Crystal record: Ba2CdSbO6 (Fm-3m)

This crystal was modelled from Ba2MgSbO6 (Fm-3m) by replacing Mg by Cd.

Structure relaxed by r2SCAN in a DFT program. Also run on that structure: the hybrid HSE06. Relaxed separately: PBEsol and the machine-learned potential SevenNet-0.

Computing times, on virtual CPUs of a shared AMD EPYC server
Method | k-points | One run
r2SCAN | 7×7×7 | 27 s on 1 CPU
PBEsol | 7×7×7 | 20 s on 1 CPU
r2SCAN+D3(BJ) | 7×7×7 | 15 s on 1 CPU
HSE06 | 7×7×7 | 30 s on 8 CPUs
SevenNet-0 | n/a | 1.5 s on 1 CPU
One run is the wall time to compute the 10-atom cell from scratch, at fixed geometry with those k-points, plus any analysis of its bands, orbitals and charges, which differs between methods.

HSE06 tends to make a metal's bands too wide and its moments too large, so a GGA is often nearer to measurement. The density of states is a broadened average over interpolated bands, and can be 20% or more from the value at the Fermi level itself.

data_Ba2CdSbO6
_symmetry_space_group_name_H-M 'Fm-3m'
_symmetry_Int_Tables_number 225
_cell_length_a 8.41
_cell_length_b 8.41
_cell_length_c 8.41
_cell_angle_alpha 90
_cell_angle_beta 90
_cell_angle_gamma 90
loop_
_atom_site_label
_atom_site_fract_x
_atom_site_fract_y
_atom_site_fract_z
O1 0 0 0.2647
Cd1 0 0 0
Sb1 0 0 0.5
Ba1 0.25 0.25 0.25

Formation energy (eV/atom): r2SCAN gives −2.095, PBEsol gives −1.939, SevenNet-0 gives −1.924
Volume per atom (Å³): r2SCAN gives 14.87, PBEsol gives 14.64, SevenNet-0 gives 15.51
Bulk modulus (GPa): PBEsol gives 98, SevenNet-0 gives 102
Density of states at E_F (states/eV per atom): r2SCAN gives 0.95, HSE06 gives 0.65, PBEsol gives 0.91
Shear modulus (GPa): PBEsol gives 49, SevenNet-0 gives 47
Debye temperature from elasticity (K): PBEsol gives 362, SevenNet-0 gives 359
Highest phonon at Γ (cm⁻¹): PBEsol gives 661, SevenNet-0 gives 620

It has no band gap in r2SCAN, and the states at the Fermi level are mainly O p. It has none in HSE06 either.

At 0 K, PBEsol finds it unstable, with imaginary vibration at the zone centre (down to 73i cm⁻¹).